Relaxed structures: TaNbCN

The amount of F in strained TaNbCN was varied, by putting it in place of one N atom in cells of 36 and 16 atoms. In each cell the atoms and the lattice normal to the strained plane relaxed.

TaNbCN (P3m1), under -2.4% of biaxial strain in the (0001) plane (on the ordered crystal's own axes), relaxed in PBE (VASP):
{"group": "P3m1", "cell": {"a": 3.189, "c": 6.037}, "sites": [["C", "1b", "1/3", "2/3", 0.3624], ["N", "1c", "2/3", "1/3", 0.8607], ["Nb", "1c", "2/3", "1/3", 0.5225], ["Ta", "1b", "1/3", "2/3", 0.0245]]}

F substituting for N in TaNbCN (P3m1), under -2.4% of biaxial strain in the (0001) plane (on the ordered crystal's own axes), 11.1% F, relaxed in PBE (VASP):
{"group": "R3m", "cell": {"a": 9.566, "c": 18.254}, "sites": [["C", "9b", 0.2105, 0.4209, 0.4362], ["C", "9b", 0.2202, 0.4404, 0.0907], ["C", "9b", 0.2212, 0.4424, 0.7716], ["F", "3a", 0, 0, 0.6304], ["N", "3a", 0, 0, 0.2637], ["N", "3a", 0, 0, 0.9431], ["N", "18c", 0.0167, 0.3406, 0.2661], ["Nb", "3a", 0, 0, 0.053], ["Nb", "3a", 0, 0, 0.3765], ["Nb", "3a", 0, 0, 0.7539], ["Nb", "18c", 0.0005, 0.3389, 0.3782], ["Ta", "9b", 0.213, 0.1065, 0.5348], ["Ta", "9b", 0.2182, 0.4364, 0.8831], ["Ta", "9b", 0.2197, 0.1099, 0.8849]]}

F substituting for N in TaNbCN (P3m1), under -2.4% of biaxial strain in the (0001) plane (on the ordered crystal's own axes), 25% F, relaxed in PBE (VASP):
{"group": "P3m1", "cell": {"a": 6.377, "c": 6.171}, "sites": [["C", "1c", "2/3", "1/3", 0.3345], ["C", "3d", 0.1803, 0.3607, 0.3867], ["F", "1a", 0, 0, 0.8078], ["N", "3d", 0.0081, 0.504, 0.8625], ["Nb", "1a", 0, 0, 0.434], ["Nb", "3d", 0.5077, 0.0155, 0.5308], ["Ta", "1c", "2/3", "1/3", 0.004], ["Ta", "3d", 0.1783, 0.3566, 0.0532]]}
